Relaxed structures: Sr2Ru2As2N

In Sr2Ru2As2N, one As atom in 8 was replaced by P, Ge or Sb. All runs used one cell of 28 atoms, in which the atoms and the lattice relaxed.

Sr2Ru2As2N (C2/m), relaxed in r2SCAN:
{"group": "C2/m", "cell": {"a": 11.5, "b": 4.02, "c": 7.214, "beta": 123.77}, "sites": [["As", "4i", 0.185, 0, 0.7282], ["N", "2a", 0, 0, 0], ["Ru", "4i", 0.1824, 0, 0.0639], ["Sr", "4i", 0.0589, 0.5, 0.3033]]}

Sr2Ru2As2N (C2/m), relaxed in PBEsol:
{"group": "C2/m", "cell": {"a": 11.347, "b": 4.007, "c": 7.131, "beta": 124.16}, "sites": [["As", "4i", 0.1813, 0, 0.7225], ["N", "2a", 0, 0, 0], ["Ru", "4i", 0.1847, 0, 0.0668], ["Sr", "4i", 0.0586, 0.5, 0.3016]]}

P substituting for As in Sr2Ru2As2N (C2/m), 1 in 8, relaxed in r2SCAN:
28
Lattice="0 -8 0 4.0121 -4 -5.9741 7.4762 -4 6.0079" pbc="T T T"
N 4.015 -8 -5.965
Sr 3.472 -10.019 -4.128
Sr 3.472 -5.981 -4.128
Sr 6.261 -12 -1.808
Sr 6.281 -8 -1.8
As 8.965 -13.995 -1.61
As 8.965 -10.005 -1.61
As 3.221 -8 -1.627
P 3.233 -4 -1.498
Ru 3.89 -10.044 -0.404
Ru 9.65 -8 -0.363
Ru 3.89 -5.956 -0.404
Ru 9.649 -12 -0.35
N 5.74 -10.004 0.002
N 5.74 -5.996 0.002
Ru 7.581 -10.005 0.397
Ru 1.84 -8 0.385
Ru 7.581 -5.995 0.397
Ru 1.859 -4 0.366
As 2.528 -6.002 1.634
As 2.528 -1.998 1.634
As 8.275 -12 1.662
As 8.271 -8 1.65
Sr 5.194 -8 1.809
Sr 5.206 -4 1.829
Sr 8.028 -9.987 4.196
Sr 8.028 -6.013 4.196
N 7.474 -4 6.006

P substituting for As in Sr2Ru2As2N (C2/m), 1 in 8, relaxed in PBEsol:
28
Lattice="0 -7.9833 0 3.9836 -3.9917 -5.8949 7.3494 -3.9917 5.8786" pbc="T T T"
N 3.985 -7.983 -5.883
Sr 3.444 -10.003 -4.085
Sr 3.444 -5.964 -4.085
Sr 6.182 -11.975 -1.796
Sr 6.201 -7.983 -1.791
As 8.831 -13.965 -1.656
As 8.831 -9.985 -1.656
As 3.164 -7.983 -1.65
P 3.177 -3.992 -1.515
Ru 9.506 -11.975 -0.401
Ru 3.826 -10.018 -0.431
Ru 9.507 -7.983 -0.418
Ru 3.826 -5.948 -0.431
N 5.663 -9.983 -0.022
N 5.663 -5.984 -0.022
Ru 7.491 -9.984 0.375
Ru 1.828 -7.983 0.384
Ru 7.491 -5.983 0.375
Ru 1.841 -3.992 0.375
As 8.177 -11.975 1.634
As 8.173 -7.983 1.619
As 2.507 -5.991 1.629
As 2.507 -1.993 1.629
Sr 5.121 -7.983 1.749
Sr 5.131 -3.992 1.767
Sr 7.899 -9.964 4.102
Sr 7.899 -6.003 4.102
N 7.347 -3.992 5.875

Ge substituting for As in Sr2Ru2As2N (C2/m), 1 in 8, relaxed in r2SCAN:
28
Lattice="0 -8.0215 0 4.0289 -4.0107 -6.0106 7.4746 -4.0107 6.0222" pbc="T T T"
Sr 3.481 -10.026 -4.191
Sr 3.481 -6.017 -4.191
Sr 6.305 -12.032 -1.829
Sr 6.295 -8.021 -1.83
As 8.972 -14.039 -1.626
As 8.972 -10.025 -1.626
As 3.22 -8.021 -1.632
Ge 3.222 -4.011 -1.591
Ru 9.656 -12.032 -0.381
Ru 3.914 -10.006 -0.367
Ru 9.658 -8.021 -0.381
Ru 3.914 -6.037 -0.367
N 5.755 -10.025 -0.013
N 5.755 -6.018 -0.013
Ru 7.595 -10.022 0.396
Ru 1.834 -8.021 0.387
Ru 7.595 -6.021 0.396
Ru 1.828 -4.011 0.421
As 8.279 -12.032 1.637
As 2.531 -6.024 1.644
As 2.531 -1.998 1.644
As 8.302 -8.021 1.652
Sr 5.212 -8.021 1.828
Sr 5.205 -4.011 1.814
Sr 8.015 -10.026 4.198
Sr 8.015 -6.017 4.198
N 7.475 -12.032 6.004
N 7.477 -8.021 6.013

Ge substituting for As in Sr2Ru2As2N (C2/m), 1 in 8, relaxed in PBEsol:
28
Lattice="0 -8.0058 0 4.0024 -4.0029 -5.9281 7.3471 -4.0029 5.887" pbc="T T T"
Sr 3.458 -10.003 -4.147
Sr 3.458 -6.008 -4.147
Sr 6.226 -12.009 -1.815
Sr 6.215 -8.006 -1.817
As 8.837 -14.012 -1.673
As 8.837 -10.005 -1.673
As 3.164 -8.006 -1.652
Ge 3.161 -4.003 -1.622
Ru 9.515 -12.009 -0.439
Ru 3.848 -9.988 -0.398
Ru 9.517 -8.006 -0.435
Ru 3.848 -6.023 -0.398
N 5.678 -10.005 -0.036
N 5.678 -6.007 -0.036
Ru 7.506 -10.001 0.371
Ru 1.822 -8.006 0.391
Ru 7.506 -6.01 0.371
Ru 1.817 -4.003 0.423
As 8.18 -12.009 1.602
As 8.209 -8.006 1.624
As 2.511 -6.011 1.637
As 2.511 -1.995 1.637
Sr 5.14 -8.006 1.765
Sr 5.132 -4.003 1.754
Sr 7.885 -10.008 4.1
Sr 7.885 -6.004 4.1
N 7.347 -12.009 5.87
N 7.349 -8.006 5.882

Sb substituting for As in Sr2Ru2As2N (C2/m), 1 in 8, relaxed in r2SCAN:
28
Lattice="0 -8.0847 0 4.0447 -4.0423 -6.0343 7.5113 -4.0423 6.0511" pbc="T T T"
Sr 3.497 -10.068 -4.272
Sr 3.497 -6.102 -4.272
Sr 6.399 -12.127 -1.809
Sr 6.32 -8.085 -1.823
Sb 3.243 -4.042 -1.721
As 9.011 -14.16 -1.615
As 9.011 -10.094 -1.615
As 3.218 -8.085 -1.634
Ru 9.697 -12.127 -0.383
Ru 9.704 -8.085 -0.361
Ru 3.955 -10.031 -0.326
Ru 3.955 -6.139 -0.326
N 5.791 -10.086 0.037
N 5.791 -6.084 0.037
Ru 7.634 -10.093 0.403
Ru 1.841 -8.085 0.382
Ru 7.634 -6.076 0.403
Ru 1.802 -4.042 0.447
As 8.301 -12.127 1.627
As 8.327 -8.085 1.653
As 2.537 -6.072 1.65
As 2.537 -2.013 1.65
Sr 5.222 -4.042 1.819
Sr 5.258 -8.085 1.875
Sr 8.03 -10.13 4.212
Sr 8.03 -6.04 4.212
N 7.511 -12.127 6.042
N 7.495 -8.085 6.026

Sb substituting for As in Sr2Ru2As2N (C2/m), 1 in 8, relaxed in PBEsol:
28
Lattice="0 -8.0693 0 4.0178 -4.0347 -5.9498 7.3781 -4.0347 5.9106" pbc="T T T"
Sr 3.475 -10.041 -4.226
Sr 3.475 -6.098 -4.226
Sr 6.311 -12.104 -1.799
Sr 6.24 -8.069 -1.809
Sb 3.178 -4.035 -1.758
As 8.872 -14.134 -1.664
As 8.872 -10.074 -1.664
As 3.166 -8.069 -1.646
Ru 9.551 -12.104 -0.446
Ru 3.884 -10.023 -0.358
Ru 9.558 -8.069 -0.415
Ru 3.884 -6.116 -0.358
N 5.71 -10.07 0.005
N 5.71 -6.069 0.005
Ru 7.541 -10.076 0.378
Ru 1.828 -8.069 0.392
Ru 7.541 -6.063 0.378
Ru 1.799 -4.035 0.438
As 8.203 -12.104 1.591
As 8.223 -8.069 1.621
As 2.513 -6.058 1.644
As 2.513 -2.012 1.644
Sr 5.175 -8.069 1.805
Sr 5.146 -4.035 1.76
Sr 7.894 -10.114 4.112
Sr 7.894 -6.024 4.112
N 7.379 -12.104 5.908
N 7.366 -8.069 5.885
